Relaxed structures: Ti2Rh

In Ti2Rh, one Rh atom in 9 was replaced by Na, Hf or Ta. All runs used one cell of 27 atoms, in which the atoms and the lattice relaxed.

Ti2Rh (I4/mmm), relaxed in optPBE-vdW (VASP):
{"group": "I4/mmm", "cell": {"a": 3.07, "c": 9.847}, "sites": [["Rh", "2a", 0, 0, 0], ["Ti", "4e", 0, 0, 0.3379]]}

Na substituting for Rh in Ti2Rh (I4/mmm), 1 in 9, relaxed in r2SCAN (our DFT code):
{"group": "I4/mmm", "cell": {"a": 9.192, "c": 9.883}, "sites": [["Na", "2a", 0, 0, 0], ["Rh", "8h", 0.1667, 0.1667, 0.5], ["Rh", "8i", 0, 0.3337, 0], ["Ti", "4e", 0, 0, 0.3435], ["Ti", "16m", 0.1689, 0.1689, 0.1644], ["Ti", "16n", 0, 0.3338, 0.3393]]}

Na substituting for Rh in Ti2Rh (I4/mmm), 1 in 9, relaxed in PBEsol (our DFT code):
{"group": "I4/mmm", "cell": {"a": 9.136, "c": 9.773}, "sites": [["Na", "2a", 0, 0, 0], ["Rh", "8h", 0.1668, 0.1668, 0.5], ["Rh", "8i", 0, 0.3345, 0], ["Ti", "4e", 0, 0, 0.3433], ["Ti", "16m", 0.1687, 0.1687, 0.1648], ["Ti", "16n", 0, 0.3336, 0.3387]]}

Na substituting for Rh in Ti2Rh (I4/mmm), 1 in 9, relaxed in optPBE-vdW (VASP):
{"group": "I4/mmm", "cell": {"a": 9.242, "c": 9.937}, "sites": [["Na", "2a", 0, 0, 0], ["Rh", "8h", 0.1666, 0.1666, 0.5], ["Rh", "8i", 0, 0.3331, 0], ["Ti", "4e", 0, 0, 0.3427], ["Ti", "16m", 0.1688, 0.1688, 0.1653], ["Ti", "16n", 0, 0.3338, 0.3388]]}

Na substituting for Rh in Ti2Rh (I4/mmm), 1 in 9, relaxed in HSE06 (our DFT code):
{"group": "I4/mmm", "cell": {"a": 9.12, "c": 9.946}, "sites": [["Na", "2a", 0, 0, 0], ["Rh", "8h", 0.1668, 0.1668, 0.5], ["Rh", "8i", 0, 0.3339, 0], ["Ti", "4e", 0, 0, 0.343], ["Ti", "16m", 0.1689, 0.1689, 0.1651], ["Ti", "16n", 0, 0.334, 0.3391]]}

Hf substituting for Rh in Ti2Rh (I4/mmm), 1 in 9, relaxed in r2SCAN (our DFT code):
{"group": "I4/mmm", "cell": {"a": 9.327, "c": 9.646}, "sites": [["Hf", "2a", 0, 0, 0], ["Rh", "8h", 0.162, 0.162, 0.5], ["Rh", "8i", 0, 0.3387, 0], ["Ti", "4e", 0, 0, 0.3309], ["Ti", "16m", 0.1741, 0.1741, 0.159], ["Ti", "16n", 0, 0.3338, 0.3381]]}

Hf substituting for Rh in Ti2Rh (I4/mmm), 1 in 9, relaxed in PBEsol (our DFT code):
{"group": "I4/mmm", "cell": {"a": 9.262, "c": 9.536}, "sites": [["Hf", "2a", 0, 0, 0], ["Rh", "8h", 0.162, 0.162, 0.5], ["Rh", "8i", 0, 0.3387, 0], ["Ti", "4e", 0, 0, 0.3313], ["Ti", "16m", 0.1734, 0.1734, 0.1603], ["Ti", "16n", 0, 0.3336, 0.3378]]}

Hf substituting for Rh in Ti2Rh (I4/mmm), 1 in 9, relaxed in optPBE-vdW (VASP):
{"group": "I4/mmm", "cell": {"a": 9.383, "c": 9.68}, "sites": [["Hf", "2a", 0, 0, 0], ["Rh", "8h", 0.1617, 0.1617, 0.5], ["Rh", "8i", 0, 0.338, 0], ["Ti", "4e", 0, 0, 0.3302], ["Ti", "16m", 0.1737, 0.1737, 0.1604], ["Ti", "16n", 0, 0.3338, 0.3378]]}

Hf substituting for Rh in Ti2Rh (I4/mmm), 1 in 9, relaxed in HSE06 (our DFT code):
{"group": "I4/mmm", "cell": {"a": 9.273, "c": 9.683}, "sites": [["Hf", "2a", 0, 0, 0], ["Rh", "8h", 0.1618, 0.1618, 0.5], ["Rh", "8i", 0, 0.3395, 0], ["Ti", "4e", 0, 0, 0.3291], ["Ti", "16m", 0.1752, 0.1752, 0.1579], ["Ti", "16n", 0, 0.334, 0.3373]]}

Ta substituting for Rh in Ti2Rh (I4/mmm), 1 in 9, relaxed in r2SCAN (our DFT code):
{"group": "I4/mmm", "cell": {"a": 9.287, "c": 9.649}, "sites": [["Rh", "8h", 0.1633, 0.1633, 0.5], ["Rh", "8i", 0, 0.3375, 0], ["Ta", "2a", 0, 0, 0], ["Ti", "4e", 0, 0, 0.3325], ["Ti", "16m", 0.1705, 0.1705, 0.1595], ["Ti", "16n", 0, 0.3338, 0.3391]]}

Ta substituting for Rh in Ti2Rh (I4/mmm), 1 in 9, relaxed in PBEsol (our DFT code):
{"group": "I4/mmm", "cell": {"a": 9.226, "c": 9.54}, "sites": [["Rh", "8h", 0.1633, 0.1633, 0.5], ["Rh", "8i", 0, 0.3375, 0], ["Ta", "2a", 0, 0, 0], ["Ti", "4e", 0, 0, 0.3329], ["Ti", "16m", 0.1702, 0.1702, 0.1605], ["Ti", "16n", 0, 0.3337, 0.3385]]}

Ta substituting for Rh in Ti2Rh (I4/mmm), 1 in 9, relaxed in optPBE-vdW (VASP):
{"group": "I4/mmm", "cell": {"a": 9.346, "c": 9.681}, "sites": [["Rh", "8h", 0.163, 0.163, 0.5], ["Rh", "8i", 0, 0.3372, 0], ["Ta", "2a", 0, 0, 0], ["Ti", "4e", 0, 0, 0.332], ["Ti", "16m", 0.1704, 0.1704, 0.1604], ["Ti", "16n", 0, 0.3338, 0.3385]]}

Ta substituting for Rh in Ti2Rh (I4/mmm), 1 in 9, relaxed in HSE06 (our DFT code):
{"group": "I4/mmm", "cell": {"a": 9.232, "c": 9.678}, "sites": [["Rh", "8h", 0.1628, 0.1628, 0.5], ["Rh", "8i", 0, 0.3382, 0], ["Ta", "2a", 0, 0, 0], ["Ti", "4e", 0, 0, 0.3303], ["Ti", "16m", 0.1712, 0.1712, 0.1589], ["Ti", "16n", 0, 0.334, 0.3387]]}
